Relaxed structures: In4Se3S

Hydrostatic pressure was applied to In4Se3S. The atoms and the lattice relaxed at each pressure.

In4Se3S (R3m), relaxed in r2SCAN+D4 (our DFT code):
{"group": "R3m", "cell": {"a": 3.991, "c": 50.463}, "sites": [["In", "3a", 0, 0, 0.0005], ["In", "3a", 0, 0, 0.4425], ["In", "3a", 0, 0, 0.4978], ["In", "3a", 0, 0, 0.9453], ["S", "3a", 0, 0, 0.0874], ["Se", "3a", 0, 0, 0.1899], ["Se", "3a", 0, 0, 0.5865], ["Se", "3a", 0, 0, 0.6925]]}

In4Se3S (R3m), at 0.5 GPa, relaxed in r2SCAN+D3(BJ) (our DFT code):
{"group": "R3m", "cell": {"a": 3.971, "c": 49.565}, "sites": [["In", "3a", 0, 0, 0.0009], ["In", "3a", 0, 0, 0.4421], ["In", "3a", 0, 0, 0.4982], ["In", "3a", 0, 0, 0.9449], ["S", "3a", 0, 0, 0.0865], ["Se", "3a", 0, 0, 0.1908], ["Se", "3a", 0, 0, 0.5856], ["Se", "3a", 0, 0, 0.6934]]}

In4Se3S (R3m), at 0.5 GPa, relaxed in rVV10 (our DFT code):
{"group": "R3m", "cell": {"a": 4.058, "c": 49.248}, "sites": [["In", "3a", 0, 0, 0.0558], ["In", "3a", 0, 0, 0.5012], ["In", "3a", 0, 0, 0.5587], ["In", "3a", 0, 0, 0.9984], ["S", "3a", 0, 0, 0.9146], ["Se", "3a", 0, 0, 0.3053], ["Se", "3a", 0, 0, 0.4157], ["Se", "3a", 0, 0, 0.808]]}

In4Se3S (R3m), at 0.5 GPa, relaxed in r2SCAN+D4 (our DFT code):
{"group": "R3m", "cell": {"a": 3.978, "c": 49.808}, "sites": [["In", "3a", 0, 0, 0.0008], ["In", "3a", 0, 0, 0.4422], ["In", "3a", 0, 0, 0.4981], ["In", "3a", 0, 0, 0.945], ["S", "3a", 0, 0, 0.0867], ["Se", "3a", 0, 0, 0.1906], ["Se", "3a", 0, 0, 0.5858], ["Se", "3a", 0, 0, 0.6932]]}

In4Se3S (R3m), at 0.5 GPa, relaxed in HSE06+D3(BJ) (our DFT code):
{"group": "R3m", "cell": {"a": 3.932, "c": 48.369}, "sites": [["In", "3a", 0, 0, 0.0557], ["In", "3a", 0, 0, 0.5013], ["In", "3a", 0, 0, 0.5583], ["In", "3a", 0, 0, 0.9988], ["S", "3a", 0, 0, 0.9144], ["Se", "3a", 0, 0, 0.3056], ["Se", "3a", 0, 0, 0.4156], ["Se", "3a", 0, 0, 0.808]]}

In4Se3S (R3m), at 1 GPa, relaxed in r2SCAN+D3(BJ) (our DFT code):
{"group": "R3m", "cell": {"a": 3.958, "c": 49.122}, "sites": [["In", "3a", 0, 0, 0.001], ["In", "3a", 0, 0, 0.4419], ["In", "3a", 0, 0, 0.4984], ["In", "3a", 0, 0, 0.9447], ["S", "3a", 0, 0, 0.086], ["Se", "3a", 0, 0, 0.1913], ["Se", "3a", 0, 0, 0.5851], ["Se", "3a", 0, 0, 0.6939]]}

In4Se3S (R3m), at 1 GPa, relaxed in rVV10 (our DFT code):
{"group": "R3m", "cell": {"a": 4.042, "c": 48.904}, "sites": [["In", "3a", 0, 0, 0.0559], ["In", "3a", 0, 0, 0.5011], ["In", "3a", 0, 0, 0.5588], ["In", "3a", 0, 0, 0.9983], ["S", "3a", 0, 0, 0.915], ["Se", "3a", 0, 0, 0.3049], ["Se", "3a", 0, 0, 0.4161], ["Se", "3a", 0, 0, 0.8076]]}

In4Se3S (R3m), at 1 GPa, relaxed in r2SCAN+D4 (our DFT code):
{"group": "R3m", "cell": {"a": 3.964, "c": 49.322}, "sites": [["In", "3a", 0, 0, 0.001], ["In", "3a", 0, 0, 0.442], ["In", "3a", 0, 0, 0.4983], ["In", "3a", 0, 0, 0.9448], ["S", "3a", 0, 0, 0.0862], ["Se", "3a", 0, 0, 0.1911], ["Se", "3a", 0, 0, 0.5853], ["Se", "3a", 0, 0, 0.6937]]}

In4Se3S (R3m), at 1 GPa, relaxed in HSE06+D3(BJ) (our DFT code):
{"group": "R3m", "cell": {"a": 3.92, "c": 48.046}, "sites": [["In", "3a", 0, 0, 0.0558], ["In", "3a", 0, 0, 0.5012], ["In", "3a", 0, 0, 0.5584], ["In", "3a", 0, 0, 0.9987], ["S", "3a", 0, 0, 0.9147], ["Se", "3a", 0, 0, 0.3052], ["Se", "3a", 0, 0, 0.416], ["Se", "3a", 0, 0, 0.8077]]}

In4Se3S (R3m), at 1.5 GPa, relaxed in r2SCAN+D3(BJ) (our DFT code):
{"group": "R3m", "cell": {"a": 3.945, "c": 48.763}, "sites": [["In", "3a", 0, 0, 0.0554], ["In", "3a", 0, 0, 0.5015], ["In", "3a", 0, 0, 0.5582], ["In", "3a", 0, 0, 0.9988], ["S", "3a", 0, 0, 0.9143], ["Se", "3a", 0, 0, 0.3057], ["Se", "3a", 0, 0, 0.4153], ["Se", "3a", 0, 0, 0.8084]]}

In4Se3S (R3m), at 1.5 GPa, relaxed in rVV10 (our DFT code):
{"group": "R3m", "cell": {"a": 4.027, "c": 48.619}, "sites": [["In", "3a", 0, 0, 0.0559], ["In", "3a", 0, 0, 0.5011], ["In", "3a", 0, 0, 0.5589], ["In", "3a", 0, 0, 0.9983], ["S", "3a", 0, 0, 0.9153], ["Se", "3a", 0, 0, 0.3046], ["Se", "3a", 0, 0, 0.4164], ["Se", "3a", 0, 0, 0.8073]]}

In4Se3S (R3m), at 1.5 GPa, relaxed in r2SCAN+D4 (our DFT code):
{"group": "R3m", "cell": {"a": 3.952, "c": 48.934}, "sites": [["In", "3a", 0, 0, 0.0554], ["In", "3a", 0, 0, 0.5016], ["In", "3a", 0, 0, 0.5582], ["In", "3a", 0, 0, 0.9989], ["S", "3a", 0, 0, 0.9142], ["Se", "3a", 0, 0, 0.3059], ["Se", "3a", 0, 0, 0.4151], ["Se", "3a", 0, 0, 0.8085]]}

In4Se3S (R3m), at 1.5 GPa, relaxed in HSE06+D3(BJ) (our DFT code):
{"group": "R3m", "cell": {"a": 3.907, "c": 47.768}, "sites": [["In", "3a", 0, 0, 0.0014], ["In", "3a", 0, 0, 0.4415], ["In", "3a", 0, 0, 0.4989], ["In", "3a", 0, 0, 0.9441], ["S", "3a", 0, 0, 0.085], ["Se", "3a", 0, 0, 0.1926], ["Se", "3a", 0, 0, 0.5837], ["Se", "3a", 0, 0, 0.6951]]}

In4Se3S (R3m), at 2 GPa, relaxed in r2SCAN+D3(BJ) (our DFT code):
{"group": "R3m", "cell": {"a": 3.933, "c": 48.452}, "sites": [["In", "3a", 0, 0, 0.0013], ["In", "3a", 0, 0, 0.4416], ["In", "3a", 0, 0, 0.4986], ["In", "3a", 0, 0, 0.9445], ["S", "3a", 0, 0, 0.0854], ["Se", "3a", 0, 0, 0.192], ["Se", "3a", 0, 0, 0.5844], ["Se", "3a", 0, 0, 0.6946]]}

In4Se3S (R3m), at 2 GPa, relaxed in rVV10 (our DFT code):
{"group": "R3m", "cell": {"a": 4.012, "c": 48.365}, "sites": [["In", "3a", 0, 0, 0.056], ["In", "3a", 0, 0, 0.501], ["In", "3a", 0, 0, 0.5589], ["In", "3a", 0, 0, 0.9982], ["S", "3a", 0, 0, 0.9156], ["Se", "3a", 0, 0, 0.3043], ["Se", "3a", 0, 0, 0.4167], ["Se", "3a", 0, 0, 0.807]]}

In4Se3S (R3m), at 2 GPa, relaxed in r2SCAN+D4 (our DFT code):
{"group": "R3m", "cell": {"a": 3.939, "c": 48.606}, "sites": [["In", "3a", 0, 0, 0.0555], ["In", "3a", 0, 0, 0.5015], ["In", "3a", 0, 0, 0.5583], ["In", "3a", 0, 0, 0.9988], ["S", "3a", 0, 0, 0.9145], ["Se", "3a", 0, 0, 0.3055], ["Se", "3a", 0, 0, 0.4155], ["Se", "3a", 0, 0, 0.8082]]}

In4Se3S (R3m), at 2 GPa, relaxed in HSE06+D3(BJ) (our DFT code):
{"group": "R3m", "cell": {"a": 3.895, "c": 47.529}, "sites": [["In", "3a", 0, 0, 0.0015], ["In", "3a", 0, 0, 0.4414], ["In", "3a", 0, 0, 0.499], ["In", "3a", 0, 0, 0.944], ["S", "3a", 0, 0, 0.0847], ["Se", "3a", 0, 0, 0.1929], ["Se", "3a", 0, 0, 0.5834], ["Se", "3a", 0, 0, 0.6954]]}

In4Se3S (R3m), at 2 GPa, relaxed in LDA (CP2K):
{"group": "R3m", "cell": {"a": 3.895, "c": 47.351}, "sites": [["In", "3a", 0, 0, 0.0017], ["In", "3a", 0, 0, 0.4412], ["In", "3a", 0, 0, 0.4988], ["In", "3a", 0, 0, 0.9442], ["S", "3a", 0, 0, 0.0841], ["Se", "3a", 0, 0, 0.1931], ["Se", "3a", 0, 0, 0.5833], ["Se", "3a", 0, 0, 0.6959]]}
